Relaxed structures: Zr3Ru

In Zr3Ru, every Zr atom was replaced by Ti or Ta. Each began in the structure of Zr3Ru, and the atoms and the lattice relaxed within its symmetry.

Zr3Ru (Immm), relaxed in SCAN+rVV10 (VASP):
{"group": "Immm", "cell": {"a": 3.317, "b": 4.876, "c": 9.805}, "sites": [["Ru", "2c", 0, 0, 0.5], ["Zr", "2a", 0, 0, 0], ["Zr", "4j", 0, 0.5, 0.2222]]}

Zr3Ru (Immm), relaxed in r2SCAN+D3(BJ)+SOC (our DFT code):
{"group": "Immm", "cell": {"a": 3.317, "b": 4.875, "c": 9.767}, "sites": [["Ru", "2c", 0, 0, 0.5], ["Zr", "2a", 0, 0, 0], ["Zr", "4j", 0, 0.5, 0.2227]]}

Zr3Ru (Immm), relaxed in optB88-vdW (CP2K):
{"group": "Immm", "cell": {"a": 3.33, "b": 4.901, "c": 9.769}, "sites": [["Ru", "2c", 0, 0, 0.5], ["Zr", "2a", 0, 0, 0], ["Zr", "4j", 0, 0.5, 0.2246]]}

Ti3Ru (Immm), relaxed in optB86b-vdW (VASP):
{"group": "Immm", "cell": {"a": 3.08, "b": 4.463, "c": 8.979}, "sites": [["Ru", "2c", 0, 0, 0.5], ["Ti", "2a", 0, 0, 0], ["Ti", "4j", 0, 0.5, 0.2307]]}

Ti3Ru (Immm), relaxed in SCAN+rVV10 (VASP):
{"group": "Immm", "cell": {"a": 3.087, "b": 4.457, "c": 9.008}, "sites": [["Ru", "2c", 0, 0, 0.5], ["Ti", "2a", 0, 0, 0], ["Ti", "4j", 0, 0.5, 0.2288]]}

Ti3Ru (Immm), relaxed in r2SCAN+D3(BJ)+SOC (our DFT code):
{"group": "Immm", "cell": {"a": 3.079, "b": 4.453, "c": 8.966}, "sites": [["Ru", "2c", 0, 0, 0.5], ["Ti", "2a", 0, 0, 0], ["Ti", "4j", 0, 0.5, 0.2289]]}

Ti3Ru (Immm), relaxed in optB88-vdW (CP2K):
{"group": "Immm", "cell": {"a": 3.097, "b": 4.483, "c": 9.034}, "sites": [["Ru", "2c", 0, 0, 0.5], ["Ti", "2a", 0, 0, 0], ["Ti", "4j", 0, 0.5, 0.2306]]}

Ta3Ru (Immm), relaxed in optB86b-vdW (VASP):
{"group": "Immm", "cell": {"a": 3.201, "b": 4.547, "c": 9.197}, "sites": [["Ru", "2c", 0, 0, 0.5], ["Ta", "2a", 0, 0, 0], ["Ta", "4j", 0, 0.5, 0.2445]]}

Ta3Ru (Immm), relaxed in SCAN+rVV10 (VASP):
{"group": "Immm", "cell": {"a": 3.179, "b": 4.497, "c": 9.161}, "sites": [["Ru", "2c", 0, 0, 0.5], ["Ta", "2a", 0, 0, 0], ["Ta", "4j", 0, 0.5, 0.245]]}

Ta3Ru (Immm), relaxed in r2SCAN+D3(BJ)+SOC (our DFT code):
{"group": "Immm", "cell": {"a": 3.183, "b": 4.522, "c": 9.199}, "sites": [["Ru", "2c", 0, 0, 0.5], ["Ta", "2a", 0, 0, 0], ["Ta", "4j", 0, 0.5, 0.2441]]}

Ti3Ru (Immm), held on the lattice of Zr3Ru, relaxed in r2SCAN (our DFT code):
{"group": "Immm", "cell": {"a": 3.336, "b": 4.906, "c": 9.827}, "sites": [["Ru", "2c", 0, 0, 0.5], ["Ti", "2a", 0, 0, 0], ["Ti", "4j", 0, 0.5, 0.2128]]}

Ti3Ru (Immm), held on the lattice of Zr3Ru, relaxed in PBEsol (our DFT code):
{"group": "Immm", "cell": {"a": 3.292, "b": 4.856, "c": 9.67}, "sites": [["Ru", "2c", 0, 0, 0.5], ["Ti", "2a", 0, 0, 0], ["Ti", "4j", 0, 0.5, 0.2156]]}

Ti3Ru (Immm), held on the lattice of Zr3Ru, relaxed in optB86b-vdW (VASP):
{"group": "Immm", "cell": {"a": 3.313, "b": 4.881, "c": 9.73}, "sites": [["Ru", "2c", 0, 0, 0.5], ["Ti", "2a", 0, 0, 0], ["Ti", "4j", 0, 0.5, 0.2155]]}

Ti3Ru (Immm), held on the lattice of Zr3Ru, relaxed in SCAN+rVV10 (VASP):
{"group": "Immm", "cell": {"a": 3.317, "b": 4.876, "c": 9.805}, "sites": [["Ru", "2c", 0, 0, 0.5], ["Ti", "2a", 0, 0, 0], ["Ti", "4j", 0, 0.5, 0.2139]]}

Ti3Ru (Immm), held on the lattice of Zr3Ru, relaxed in r2SCAN+D3(BJ)+SOC (our DFT code):
{"group": "Immm", "cell": {"a": 3.318, "b": 4.875, "c": 9.767}, "sites": [["Ru", "2c", 0, 0, 0.5], ["Ti", "2a", 0, 0, 0], ["Ti", "4j", 0, 0.5, 0.2145]]}

Ti3Ru (Immm), held on the lattice of Zr3Ru, relaxed in HSE06 (our DFT code):
{"group": "Immm", "cell": {"a": 3.317, "b": 4.892, "c": 9.888}, "sites": [["Ru", "2c", 0, 0, 0.5], ["Ti", "2a", 0, 0, 0], ["Ti", "4j", 0, 0.5, 0.2122]]}
